Relaxed structures: Co2PtPd

Films of Co2PtPd with (100) faces were cut to different thicknesses. Each has the bulk's composition, and bare surfaces. Indices refer to the conventional cell of the ordered crystal (P4/nmm). The in-plane lattice was held at the bulk's, and all atoms relaxed.

The (100) surface of Co2PtPd (P4/nmm), 4.0 Å film, spin-polarized, relaxed in PBEsol:
12
Lattice="2.6561 0 0 0 14.4937 0 0 0 15.6559" pbc="T T F"
Pt 1.328 11.902 6.09
Pd 1.328 8.788 6.545
Co 1.328 0.308 6.711
Co 1.328 4.407 6.802
Pt 0 2.28 7.828
Pd 0 6.5 7.828
Co 0 10.596 7.828
Co 0 13.142 7.828
Co 1.328 0.308 8.945
Co 1.328 4.407 8.854
Pd 1.328 8.788 9.11
Pt 1.328 11.902 9.566

The (100) surface of Co2PtPd (P4/nmm), 5.3 Å film, spin-polarized, relaxed in PBEsol:
16
Lattice="2.6561 0 0 0 14.4937 0 0 0 16.9839" pbc="T T F"
Pt 1.328 12.153 6.453
Co 1.328 0.178 6.571
Co 1.328 4.567 6.833
Pt 0 2.325 6.912
Pd 1.328 9.039 7.141
Pd 0 6.604 7.446
Co 0 10.875 8.187
Co 0 13.481 8.206
Co 1.328 1.013 8.778
Co 1.328 3.619 8.797
Pd 1.328 7.89 9.538
Pd 0 5.455 9.843
Pt 1.328 12.168 10.072
Co 0 9.927 10.151
Co 0 14.316 10.413
Pt 0 2.34 10.531

The (100) surface of Co2PtPd (P4/nmm), 6.6 Å film, spin-polarized, relaxed in PBEsol:
20
Lattice="2.6561 0 0 0 14.4937 0 0 0 18.3119" pbc="T T F"
Pt 1.328 12.135 6.417
Pd 1.328 8.267 6.472
Co 1.328 0.531 6.771
Co 1.328 4.473 6.823
Co 0 10.188 7.378
Pt 0 2.52 7.668
Pd 0 6.337 7.81
Co 0 13.559 7.996
Co 1.328 0.791 9.156
Co 1.328 4.413 9.156
Pd 1.328 8.599 9.156
Pt 1.328 11.48 9.156
Co 0 13.559 10.316
Pd 0 6.337 10.502
Pt 0 2.52 10.644
Co 0 10.188 10.933
Co 1.328 0.531 11.541
Co 1.328 4.473 11.489
Pd 1.328 8.267 11.84
Pt 1.328 12.135 11.895

The (100) surface of Co2PtPd (P4/nmm), 8.0 Å film, spin-polarized, relaxed in PBEsol:
24
Lattice="2.6561 0 0 0 14.4937 0 0 0 19.6399" pbc="T T F"
Pd 1.328 8.85 6.438
Pt 1.328 11.57 6.746
Co 1.328 14.05 6.782
Pt 0 1.69 7.016
Pd 0 6.213 7.039
Co 1.328 3.939 7.182
Co 0 10.152 8.371
Co 0 12.928 8.475
Pd 1.328 7.91 8.843
Co 1.328 0.576 8.942
Co 1.328 5.275 9.045
Pt 0 3.045 9.382
Pt 1.328 11.449 10.258
Co 0 9.218 10.595
Co 0 13.918 10.698
Pd 0 6.583 10.797
Co 1.328 1.566 11.165
Co 1.328 4.342 11.269
Co 0 10.555 12.457
Pd 1.328 8.28 12.601
Pt 1.328 12.804 12.624
Co 0 0.444 12.858
Pt 0 2.923 12.894
Pd 0 5.643 13.202
